Relaxed structures: CdHg4SeTe4

In CdHg4SeTe4, every Cd atom was replaced by Mg or Pb. Each began in the structure of CdHg4SeTe4, and the atoms and the lattice relaxed within its symmetry.

CdHg4SeTe4 (R3m), relaxed in GAM (VASP):
{"group": "R3m", "cell": {"a": 4.761, "c": 58.038}, "sites": [["Cd", "3a", 0, 0, 0.4027], ["Hg", "3a", 0, 0, 0.0018], ["Hg", "3a", 0, 0, 0.1985], ["Hg", "3a", 0, 0, 0.6002], ["Hg", "3a", 0, 0, 0.7972], ["Se", "3a", 0, 0, 0.4498], ["Te", "3a", 0, 0, 0.0523], ["Te", "3a", 0, 0, 0.2492], ["Te", "3a", 0, 0, 0.6507], ["Te", "3a", 0, 0, 0.8478]]}

CdHg4SeTe4 (R3m), relaxed in optB88-vdW (CP2K):
{"group": "R3m", "cell": {"a": 4.679, "c": 57.057}, "sites": [["Cd", "3a", 0, 0, 0.5971], ["Hg", "3a", 0, 0, 0.2036], ["Hg", "3a", 0, 0, 0.3997], ["Hg", "3a", 0, 0, 0.8017], ["Hg", "3a", 0, 0, 0.9978], ["Se", "3a", 0, 0, 0.5499], ["Te", "3a", 0, 0, 0.1527], ["Te", "3a", 0, 0, 0.3492], ["Te", "3a", 0, 0, 0.751], ["Te", "3a", 0, 0, 0.9472]]}

MgHg4SeTe4 (R3m), relaxed in r2SCAN (our DFT code):
{"group": "R3m", "cell": {"a": 4.588, "c": 55.683}, "sites": [["Hg", "3a", 0, 0, 0.0027], ["Hg", "3a", 0, 0, 0.1981], ["Hg", "3a", 0, 0, 0.6004], ["Hg", "3a", 0, 0, 0.7959], ["Mg", "3a", 0, 0, 0.403], ["Se", "3a", 0, 0, 0.4491], ["Te", "3a", 0, 0, 0.0536], ["Te", "3a", 0, 0, 0.249], ["Te", "3a", 0, 0, 0.6512], ["Te", "3a", 0, 0, 0.847]]}

MgHg4SeTe4 (R3m), relaxed in PBEsol (our DFT code):
{"group": "R3m", "cell": {"a": 4.551, "c": 55.19}, "sites": [["Hg", "3a", 0, 0, 0.0024], ["Hg", "3a", 0, 0, 0.1982], ["Hg", "3a", 0, 0, 0.6003], ["Hg", "3a", 0, 0, 0.796], ["Mg", "3a", 0, 0, 0.4031], ["Se", "3a", 0, 0, 0.4496], ["Te", "3a", 0, 0, 0.0533], ["Te", "3a", 0, 0, 0.249], ["Te", "3a", 0, 0, 0.6511], ["Te", "3a", 0, 0, 0.8471]]}

MgHg4SeTe4 (R3m), relaxed in GAM (VASP):
{"group": "R3m", "cell": {"a": 4.739, "c": 57.501}, "sites": [["Hg", "3a", 0, 0, 0.0032], ["Hg", "3a", 0, 0, 0.1981], ["Hg", "3a", 0, 0, 0.6005], ["Hg", "3a", 0, 0, 0.796], ["Mg", "3a", 0, 0, 0.4028], ["Se", "3a", 0, 0, 0.4481], ["Te", "3a", 0, 0, 0.0541], ["Te", "3a", 0, 0, 0.249], ["Te", "3a", 0, 0, 0.6514], ["Te", "3a", 0, 0, 0.8468]]}

MgHg4SeTe4 (R3m), relaxed in optB88-vdW (CP2K):
{"group": "R3m", "cell": {"a": 4.666, "c": 56.629}, "sites": [["Hg", "3a", 0, 0, 0.0033], ["Hg", "3a", 0, 0, 0.1979], ["Hg", "3a", 0, 0, 0.6005], ["Hg", "3a", 0, 0, 0.7953], ["Mg", "3a", 0, 0, 0.403], ["Se", "3a", 0, 0, 0.4489], ["Te", "3a", 0, 0, 0.0542], ["Te", "3a", 0, 0, 0.2489], ["Te", "3a", 0, 0, 0.6514], ["Te", "3a", 0, 0, 0.8465]]}

PbHg4SeTe4 (R3m), unstable to distortion according to a learned potential, relaxed in r2SCAN (our DFT code):
{"group": "R3m", "cell": {"a": 4.608, "c": 59.186}, "sites": [["Hg", "3a", 0, 0, 0.2004], ["Hg", "3a", 0, 0, 0.5983], ["Hg", "3a", 0, 0, 0.8027], ["Hg", "3a", 0, 0, 0.9958], ["Pb", "3a", 0, 0, 0.4043], ["Se", "3a", 0, 0, 0.457], ["Te", "3a", 0, 0, 0.0445], ["Te", "3a", 0, 0, 0.2489], ["Te", "3a", 0, 0, 0.6468], ["Te", "3a", 0, 0, 0.8512]]}

PbHg4SeTe4 (R3m), unstable to distortion according to a learned potential, relaxed in PBEsol (our DFT code):
{"group": "R3m", "cell": {"a": 4.559, "c": 58.716}, "sites": [["Hg", "3a", 0, 0, 0.0039], ["Hg", "3a", 0, 0, 0.1976], ["Hg", "3a", 0, 0, 0.4015], ["Hg", "3a", 0, 0, 0.7995], ["Pb", "3a", 0, 0, 0.5956], ["Se", "3a", 0, 0, 0.543], ["Te", "3a", 0, 0, 0.149], ["Te", "3a", 0, 0, 0.3532], ["Te", "3a", 0, 0, 0.7512], ["Te", "3a", 0, 0, 0.9554]]}

PbHg4SeTe4 (R3m), unstable to distortion according to a learned potential, relaxed in GAM (VASP):
{"group": "R3m", "cell": {"a": 4.788, "c": 60.882}, "sites": [["Hg", "3a", 0, 0, 0.2], ["Hg", "3a", 0, 0, 0.5983], ["Hg", "3a", 0, 0, 0.8021], ["Hg", "3a", 0, 0, 0.9963], ["Pb", "3a", 0, 0, 0.4041], ["Se", "3a", 0, 0, 0.4559], ["Te", "3a", 0, 0, 0.0458], ["Te", "3a", 0, 0, 0.249], ["Te", "3a", 0, 0, 0.6474], ["Te", "3a", 0, 0, 0.8509]]}

PbHg4SeTe4 (R3m), unstable to distortion according to a learned potential, relaxed in optB88-vdW (CP2K):
{"group": "R3m", "cell": {"a": 4.687, "c": 60.346}, "sites": [["Hg", "3a", 0, 0, 0.0036], ["Hg", "3a", 0, 0, 0.198], ["Hg", "3a", 0, 0, 0.4015], ["Hg", "3a", 0, 0, 0.7997], ["Pb", "3a", 0, 0, 0.5955], ["Se", "3a", 0, 0, 0.5433], ["Te", "3a", 0, 0, 0.1493], ["Te", "3a", 0, 0, 0.3531], ["Te", "3a", 0, 0, 0.7513], ["Te", "3a", 0, 0, 0.9549]]}

PbHg4SeTe4 (R3m), held on the lattice of CdHg4SeTe4, relaxed in r2SCAN (our DFT code):
{"group": "R3m", "cell": {"a": 4.597, "c": 56.085}, "sites": [["Hg", "3a", 0, 0, 0.1993], ["Hg", "3a", 0, 0, 0.5975], ["Hg", "3a", 0, 0, 0.8012], ["Hg", "3a", 0, 0, 0.9952], ["Pb", "3a", 0, 0, 0.4051], ["Se", "3a", 0, 0, 0.4583], ["Te", "3a", 0, 0, 0.0453], ["Te", "3a", 0, 0, 0.2493], ["Te", "3a", 0, 0, 0.6475], ["Te", "3a", 0, 0, 0.8513]]}

PbHg4SeTe4 (R3m), held on the lattice of CdHg4SeTe4, relaxed in PBEsol (our DFT code):
{"group": "R3m", "cell": {"a": 4.553, "c": 55.556}, "sites": [["Hg", "3a", 0, 0, 0.1993], ["Hg", "3a", 0, 0, 0.5976], ["Hg", "3a", 0, 0, 0.801], ["Hg", "3a", 0, 0, 0.9954], ["Pb", "3a", 0, 0, 0.4052], ["Se", "3a", 0, 0, 0.4583], ["Te", "3a", 0, 0, 0.0454], ["Te", "3a", 0, 0, 0.2492], ["Te", "3a", 0, 0, 0.6475], ["Te", "3a", 0, 0, 0.8511]]}

PbHg4SeTe4 (R3m), held on the lattice of CdHg4SeTe4, relaxed in GAM (VASP):
{"group": "R3m", "cell": {"a": 4.761, "c": 58.039}, "sites": [["Hg", "3a", 0, 0, 0.1995], ["Hg", "3a", 0, 0, 0.598], ["Hg", "3a", 0, 0, 0.8014], ["Hg", "3a", 0, 0, 0.996], ["Pb", "3a", 0, 0, 0.4043], ["Se", "3a", 0, 0, 0.4566], ["Te", "3a", 0, 0, 0.046], ["Te", "3a", 0, 0, 0.2493], ["Te", "3a", 0, 0, 0.6478], ["Te", "3a", 0, 0, 0.8511]]}

PbHg4SeTe4 (R3m), held on the lattice of CdHg4SeTe4, relaxed in optB88-vdW (CP2K):
{"group": "R3m", "cell": {"a": 4.679, "c": 57.063}, "sites": [["Hg", "3a", 0, 0, 0.1991], ["Hg", "3a", 0, 0, 0.5976], ["Hg", "3a", 0, 0, 0.8007], ["Hg", "3a", 0, 0, 0.9958], ["Pb", "3a", 0, 0, 0.4053], ["Se", "3a", 0, 0, 0.4582], ["Te", "3a", 0, 0, 0.0458], ["Te", "3a", 0, 0, 0.2491], ["Te", "3a", 0, 0, 0.6475], ["Te", "3a", 0, 0, 0.8509]]}
